Computed properties of Bi3Sb (Fm-3m)

Bi3Sb was derived from Sb (P21/m) by relaxing it anew from a structure of space group Im-3m, then replacing 75% of the Sb by Bi in an ordered pattern.

Method
We optimised the atoms and lattice with plane-wave PBEsol in VASP, keeping the symmetry. For comparison we relaxed it with the machine-learned potential PET-OMat-S.

Computing times, on virtual CPUs of a shared server
Method | k-points | One run
PBEsol (VASP) | 10×10×10 | 38 s on 1 CPU
r2SCAN+SOC (VASP) | 10×10×10 | 7.4 min on 1 CPU
PET-OMat-S | n/a | under 1 s on 1 CPU
One run is the wall time to compute the 4-atom cell from scratch, at fixed geometry with those k-points, plus any analysis of its bands, orbitals and charges, which differs between methods.

A machine-learned potential finds that this structure, once disturbed, distorts and gains at least 230 meV per atom. The density of states is a broadened average over interpolated bands, and can be 20% or more from the value at the Fermi level itself. The orbitals' densities at the program's own Fermi level add up to more than the PBEsol density of states. Two such values in three are over 10% too low, and some by half. PBEsol: This metal's shear constants change too much with the k-mesh or smearing to give.

Structure
The crystal is cubic (Fm-3m). Its primitive cell in POSCAR format:
Bi3Sb
1.0
0 -3.8735 3.8735
-3.8735 3.8735 0
0 -3.8735 -3.8735
Bi Sb
3 1
Direct
0 0 0
0.25 0.5 0.75
0.5 0 0.5
0.75 0.5 0.25

Properties
Property | Method and value
Formation energy (eV/atom) | PBEsol gives 0.117, PET-OMat-S gives 0.233
Volume per atom (Å³) | PBEsol gives 29.06, PET-OMat-S gives 30.78
Bulk modulus (GPa) | PBEsol gives 62
Density of states within 0.4 eV of E_F (states/eV per atom) | PBEsol gives 0.61

It has no band gap in PBEsol, and the states at the Fermi level are mainly Bi p and Sb p.

Stability
At 0 K, PET-OMat-S finds it unstable, with imaginary vibration at the zone centre (down to 41i cm⁻¹). In PBEsol it is unstable against its elements.